Relaxed structures: InGaAsSb

Films of InGaAsSb with (100) faces were cut to different thicknesses. Each has the bulk's composition, and bare surfaces. Indices refer to the conventional cell of the ordered crystal (Pmm2). On the tetragonal axes of the simpler crystal in which Ga and In aren't told apart, (100) is of the type {100}. The in-plane lattice was held at the bulk's, and all atoms relaxed.

InGaAsSb (Pmm2), relaxed in PBE (GPAW):
{"group": "Pmm2", "cell": {"a": 4.368, "b": 4.387, "c": 12.407}, "sites": [["As", "1b", 0, 0.5, 0.3504], ["As", "1c", 0.5, 0, 0.1339], ["Ga", "1a", 0, 0, 0.0241], ["Ga", "1d", 0.5, 0.5, 0.2421], ["In", "1a", 0, 0, 0.4745], ["In", "1d", 0.5, 0.5, 0.7576], ["Sb", "1b", 0, 0.5, 0.9003], ["Sb", "1c", 0.5, 0, 0.6171]]}

The (100) surface of InGaAsSb (Pmm2), 6.6 Å film, relaxed in PBE (GPAW):
12
Lattice="4.3865 0 0 0 12.4067 0 0 0 17.3703" pbc="T T F"
Sb 0 4.838 6.067
As 0 10.761 6.417
In 2.193 3.286 6.833
Ga 2.193 9.58 7.007
Sb 2.193 1.104 8.685
In 0 6.104 8.685
As 2.193 7.718 8.685
Ga 0 11.881 8.685
Ga 2.193 9.58 10.363
In 2.193 3.286 10.537
As 0 10.761 10.954
Sb 0 4.838 11.303

The (100) surface of InGaAsSb (Pmm2), 10.9 Å film, relaxed in PBE (GPAW):
20
Lattice="4.3865 0 0 0 12.4067 0 0 0 21.7406" pbc="T T F"
Sb 0 4.888 6
As 0 10.803 6.502
In 2.193 3.387 6.87
Ga 2.193 9.683 7.158
In 0 6.28 8.519
Sb 2.193 1.17 8.624
Ga 0 12.009 8.704
As 2.193 7.823 8.781
In 2.193 2.91 10.87
Sb 0 4.66 10.87
Ga 2.193 9.252 10.87
As 0 10.658 10.87
As 2.193 7.823 12.959
Ga 0 12.009 13.037
Sb 2.193 1.17 13.116
In 0 6.28 13.221
Ga 2.193 9.683 14.583
In 2.193 3.387 14.87
As 0 10.803 15.238
Sb 0 4.888 15.74

The (100) surface of InGaAsSb (Pmm2), 15.3 Å film, relaxed in PBE (GPAW):
28
Lattice="4.3865 0 0 0 12.4067 0 0 0 26.1109" pbc="T T F"
Sb 0 4.932 5.964
As 0 10.808 6.546
In 2.193 3.426 6.837
Ga 2.193 9.699 7.221
In 0 6.329 8.48
Sb 2.193 1.21 8.598
Ga 0 12.05 8.727
As 2.193 7.849 8.856
Sb 0 4.682 10.802
In 2.193 2.937 10.852
Ga 2.193 9.311 10.941
As 0 10.689 10.902
Sb 2.193 1.176 13.055
In 0 6.393 13.055
As 2.193 7.941 13.055
Ga 0 12.044 13.055
Ga 2.193 9.311 15.17
As 0 10.689 15.209
In 2.193 2.937 15.259
Sb 0 4.682 15.309
As 2.193 7.849 17.255
Ga 0 12.05 17.384
Sb 2.193 1.21 17.513
In 0 6.329 17.631
Ga 2.193 9.699 18.89
In 2.193 3.426 19.274
As 0 10.808 19.565
Sb 0 4.932 20.147

The (100) surface of InGaAsSb (Pmm2), 19.7 Å film, relaxed in PBE (GPAW):
36
Lattice="4.3865 0 0 0 12.4067 0 0 0 30.4811" pbc="T T F"
Sb 0 4.953 5.955
As 0 10.814 6.565
In 2.193 3.446 6.829
Ga 2.193 9.71 7.248
In 0 6.354 8.47
Sb 2.193 1.224 8.585
Ga 0 12.064 8.741
As 2.193 7.866 8.888
In 2.193 2.951 10.836
Sb 0 4.695 10.777
As 0 10.706 10.926
Ga 2.193 9.331 10.98
Sb 2.193 1.195 13.042
In 0 6.426 13.01
As 2.193 7.97 13.105
Ga 0 12.064 13.08
In 2.193 2.956 15.241
Sb 0 4.698 15.241
Ga 2.193 9.344 15.241
As 0 10.694 15.241
Sb 2.193 1.195 17.439
As 2.193 7.97 17.376
Ga 0 12.064 17.401
In 0 6.426 17.471
Ga 2.193 9.331 19.501
In 2.193 2.951 19.645
As 0 10.706 19.555
Sb 0 4.695 19.704
As 2.193 7.866 21.593
Ga 0 12.064 21.74
Sb 2.193 1.224 21.896
In 0 6.354 22.011
Ga 2.193 9.71 23.233
In 2.193 3.446 23.652
As 0 10.814 23.916
Sb 0 4.953 24.526
